Relaxed structures: Sn2Ge2SSeTe2

In Sn2Ge2SSeTe2, every Sn atom was replaced by Cd or Pb. Each began in the structure of Sn2Ge2SSeTe2, and the atoms and the lattice relaxed within its symmetry.

Sn2Ge2SSeTe2 (Pm), relaxed in rev-vdW-DF2 (VASP):
{"group": "Pm", "cell": {"a": 4.623, "b": 4.126, "c": 11.435, "beta": 90.25}, "sites": [["Ge", "1a", 0.6073, 0, 0.6026], ["Ge", "1b", 0.3527, 0.5, 0.38], ["S", "1a", 0.027, 0, 0.3569], ["Se", "1b", 0.4927, 0.5, 0.1577], ["Sn", "1a", 0.9008, 0, 0.1346], ["Sn", "1b", 0.0833, 0.5, 0.893], ["Te", "1a", 0.5268, 0, 0.8445], ["Te", "1b", 0.0094, 0.5, 0.6307]]}

Pb2Ge2SSeTe2 (Pm), held on the lattice of Sn2Ge2SSeTe2, relaxed in rev-vdW-DF2 (VASP):
{"group": "Pm", "cell": {"a": 4.63, "b": 4.128, "c": 11.471, "beta": 90.28}, "sites": [["Ge", "1a", 0.6269, 0, 0.5937], ["Ge", "1b", 0.3426, 0.5, 0.3848], ["Pb", "1a", 0.8901, 0, 0.1375], ["Pb", "1b", 0.0926, 0.5, 0.8953], ["S", "1a", 0.0192, 0, 0.3669], ["Se", "1b", 0.4582, 0.5, 0.158], ["Te", "1a", 0.5472, 0, 0.8366], ["Te", "1b", 0.0232, 0.5, 0.6272]]}
